Tetragonal Co8FeRu5Ni2 from first principles

Co8FeRu5Ni2 was built from Mn4Fe3Ni (Pmm2; itself made from Fe by substitution) by replacing Mn by Co, then replacing 83.3% of the Fe by Ru in an ordered pattern.

Method
Structure relaxed by PBEsol in a DFT program. Also run on that structure: the hybrid HSE06. Relaxed separately: the machine-learned potential SevenNet-l3i5.

Computing times, on virtual CPUs of a shared AMD EPYC server
Method | k-points | One run
PBEsol | 7×7×7 | 3.1 min on 2 CPUs
r2SCAN | 7×7×7 | 2 min on 2 CPUs
HSE06 | 7×7×7 | 4.7 min on 16 CPUs
HSE12s | 7×7×7 | 4.9 min on 16 CPUs
SevenNet-l3i5 | n/a | under 1 s on 1 CPU
PBEsol+DMFT (w2dynamics) | 8×8×8 | not given
One run is the wall time to compute the 16-atom cell from scratch, at fixed geometry with those k-points, plus any analysis of its bands, orbitals and charges, which differs between methods. DMFT's k-points and times are for primitive cells, which can have fewer atoms, and one run covers its bands and all the iterations of its loop.

HSE06 tends to make a metal's bands too wide and its moments too large, so a GGA is often nearer to measurement. The density of states is a broadened average over interpolated bands, and can be 20% or more from the value at the Fermi level itself. Bulk Co8FeRu5Ni2 was computed with parallel spins. At its relaxed geometry under PBEsol, one antiparallel start ends within 15 meV per magnetic atom, so the true order is left open. A review of the runs doubts the formation energy from HSE06 and HSE12s, as the result may owe much to the strain of another method's geometry.

Structure
The crystal is tetragonal (I-42m). Its primitive cell in POSCAR format:
Co8FeRu5Ni2
1.0
-3.5452 3.5452 0
-3.5452 -3.5452 0
3.5452 0 7.1294
Co Ru Fe Ni
8 5 1 2
Direct
0.8794 0.8794 0.2494
0.37 0.37 0.2494
0 0.5 0
0.5 0 0
0.6206 0.13 0.7506
0.13 0.6206 0.7506
0.25 0.75 0.5
0.75 0.25 0.5
0.1283 0.1283 0.7511
0.6227 0.6227 0.7511
0.75 0.75 0.5
0.3717 0.8773 0.2489
0.8773 0.3717 0.2489
0.25 0.25 0.5
0.9977 0.9977 0.9953
0.5023 0.5023 0.0047

Properties
Formation energy (eV/atom): PBEsol gives 0.122, SevenNet-l3i5 gives 0.093
Spin moment per atom (μB): PBEsol gives 0.54, HSE06 gives 1.66
Volume per atom (Å³): PBEsol gives 11.20, SevenNet-l3i5 gives 11.67
Density of states within 0.4 eV of E_F (states/eV per atom): PBEsol gives 1.46, HSE06 gives 0.44

It has no band gap in PBEsol, and the states at the Fermi level are mainly Co d and Ru d. It has none in HSE06 or HSE12s either. Dynamical mean-field theory (PBEsol+DMFT in w2dynamics; U = 7.3 eV and J = 0.88 eV on Co d; U = 6.6 eV and J = 0.82 eV on Fe d; U = 8.5 eV and J = 0.93 eV on Ni d; U = 4.7 eV and J = 0.62 eV on Ru d) describes the paramagnet at 600 K. Such results depend on U and J. The paramagnet is a metal whose quasiparticles are damped, so its mass enhancement is rough. It has a mass enhancement of 1.8 and unscreened d moments of up to 1.2 μB.

Stability
At 0 K, SevenNet-l3i5 finds no imaginary vibration in a supercell of 64 atoms. In PBEsol it is unstable against its elements.